Crystal record: MnFe2Co3 (Cmmm)

MnFe2Co3 was modelled from MnFe2Ni3 (P2/m; itself made from NiFe by substitution) by replacing Ni by Co.

We optimised the atoms and lattice with plane-wave PBE in GPAW, keeping the symmetry. We then ran r2SCAN (VASP) and all-electron LDA (FLEUR) on the result. For comparison we relaxed it with the machine-learned potential PET-OMat-S.

Computing times, on virtual CPUs of a shared server
Method | k-points | One run
PBE (GPAW) | 9×15×6 | 4.4 min on 8 CPUs
r2SCAN (VASP) | 9×15×6 | not given
PET-OMat-S | n/a | under 1 s on 1 CPU
One run is the wall time to compute the 6-atom cell from scratch, at fixed geometry with those k-points, plus any analysis of its bands, orbitals and charges, which differs between methods.

The cell's proportions changed by 37% as it relaxed. The density of states is a broadened average over interpolated bands, and can be 20% or more from the value at the Fermi level itself. The orbitals' densities at the program's own Fermi level add up to more than the PBE density of states. Two such values in three are over 10% too low, and some by half. The formation energy's elemental references include antiferromagnetic fcc Mn. The spins were started parallel, and another order may lie lower.

The crystal is orthorhombic (Cmmm). Its primitive cell in extended XYZ format, in Å:
6
Lattice="3.9986 0 -0.6246 0 2.8562 0 -1.0619 0 6.3134" pbc="T T T"
Mn 1.999 0 -0.312
Fe 2.626 0 3.698
Fe 0.311 0 1.991
Co 0 1.428 0
Co 2.316 1.428 1.717
Co 0.62 1.428 3.972

Property | Method and value
Formation energy (eV/atom) | PBE gives −0.065, PET-OMat-S gives −0.065
Spin moment per atom (μB) | PBE gives 2.28, r2SCAN gives 2.33, LDA gives 2.25
Volume per atom (Å³) | PBE gives 11.70, PET-OMat-S gives 11.65
Bulk modulus (GPa) | PET-OMat-S gives 169
Density of states at E_F (states/eV per atom) | PBE gives 0.36, r2SCAN gives 0.18, LDA gives 0.55

It has no band gap in PBE, and the states at the Fermi level are mainly Co d, Fe d and Mn d.

At 0 K, PET-OMat-S finds no imaginary vibration in a supercell of 24 atoms.